Cs2ZrBr5I (I4mm)

The starting structure is a calculated one from the Alexandria database (agm005167806).

Our DFT code relaxed the cell in r2SCAN, with our DFT code's soft PAW datasets, plane waves to 500 eV, Gaussian smearing of 0.02 eV. That geometry also served for the hybrid HSE06 (Quantum ESPRESSO). A copy was also relaxed with PBEsol (our DFT code).

Computing times, on virtual CPUs of a shared AMD EPYC server
Method | k-points | One run
r2SCAN (our DFT code) | 4×4×4 | 54 s on 1 CPU
PBEsol (our DFT code) | 4×4×4 | 26 s on 1 CPU
r2SCAN+rVV10 (VASP) | 4×4×4 | not given
HLE17 (VASP) | 4×4×4 | not given
HSE06 (Quantum ESPRESSO) | 2×2×2 | not given
DD-RSH-CAM (our DFT code) | 2×2×2 | 63 s on 1 CPU
One run is the wall time to compute the 9-atom cell from scratch, at fixed geometry with those k-points, plus any analysis of its bands, orbitals and charges, which differs between methods. One run of DD-RSH-CAM (our DFT code) leaves out the run for its permittivity.

Spin-orbit coupling is left out of the properties listed below, though the crystal holds I. The formation energy's elemental references include the Br2 molecule and the I2 molecule.

The crystal is tetragonal (I4mm). Its primitive cell in POSCAR format:
Cs2ZrBr5I
1.0
-3.9523 -5.5735 -3.9523
3.9523 -5.5735 3.9523
-3.9523 5.5735 3.9523
Br Zr I Cs
5 1 1 2
Direct
0.9887 0.9887 0
0.9844 0.5129 0
0.9844 0.9844 0.4715
0.5129 0.9844 0
0.5129 0.5129 0.5285
0.7527 0.7527 0
0.493 0.493 0
0.4998 0.9998 0.5
0.9998 0.4998 0.5

Property | r2SCAN | HSE06 | PBEsol
Band gap (eV) | 2.64 | 3.36 | 2.20
Formation energy (eV/atom) | −1.977 | n/a | −1.770
Volume per atom (Å³) | 38.69 | n/a | 36.54
Bulk modulus (GPa) | n/a | n/a | 11
Harmonic-mean hole mass (m_e) | 0.98 | n/a | 0.83
Long-wavelength refractive index | 1.82 | n/a | 1.95

In r2SCAN the gap is nearly direct; the valence edge is mainly I p and Br p; the conduction edge is mainly Zr d. The hybrid DD-RSH-CAM in our DFT code disagrees on the band gap, giving 4.70 eV. HLE17 in the program VASP disagrees on the harmonic-mean hole mass, giving 1.30 m_e.

At 0 K, r2SCAN finds a vibration that is very soft or unstable.